Computed properties of AuB3O6 (C2)

AuB3O6 was derived from BiB3O6 (C2) by replacing Bi by La, then replacing La by Au.

Structure relaxed by PBE in our DFT code. Relaxed separately: the machine-learned potential MACE-MPA-0.

Computing times, on virtual CPUs of a shared Intel Xeon (Granite Rapids) server
Method | k-points | One run
PBE (our DFT code) | 7×7×5 | 1.7 min on 1 CPU
r2SCAN (VASP) | 7×7×5 | not given
HSE06 (our DFT code) | 4×4×3 | 3.8 min on 1 CPU
MACE-MPA-0 | n/a | under 1 s on 1 CPU
One run is the wall time to compute the 10-atom cell from scratch, at fixed geometry with those k-points, plus any analysis of its bands, orbitals and charges, which differs between methods.

The cell's proportions changed by 32% as it relaxed. A machine-learned potential finds that this structure, once disturbed, distorts and gains at least 45 meV per atom. The density of states is a broadened average over interpolated bands, and can be 20% or more from the value at the Fermi level itself.

Monoclinic, C2 (No. 5), with a = 6.543 Å, b = 6.167 Å, c = 6.206 Å, β = 96.3°
B 2b (0, 0.755, 1/2), 4c (0.233, 0.064, 0.721)
O 4c (0.331, 0.127, 0.553), 4c (0.245, 0.628, 0.065), 4c (0.427, 0.407, 0.314)
Au 2a (0, 0.878, 0)

Property | PBE | MACE-MPA-0
Formation energy (eV/atom) | −1.671 | −1.865
Volume per atom (Å³) | 12.45 | 12.32
Bulk modulus (GPa) | 88 | 68
Density of states at E_F (states/eV per atom) | 0.16 | n/a
Shear modulus (GPa) | 28 | 20
Highest phonon at Γ (cm⁻¹) | 1470 | 1356

It has no band gap in PBE, and the states at the Fermi level are mainly O p and Au d. Local-orbital vdW-DF2 in the program SIESTA has no result, as it relaxes the crystal to another structure.

At 0 K, PBE finds no imaginary vibration at the zone centre, though MACE-MPA-0 finds it unstable, with imaginary vibration in a supercell of 80 atoms (down to 236i cm⁻¹).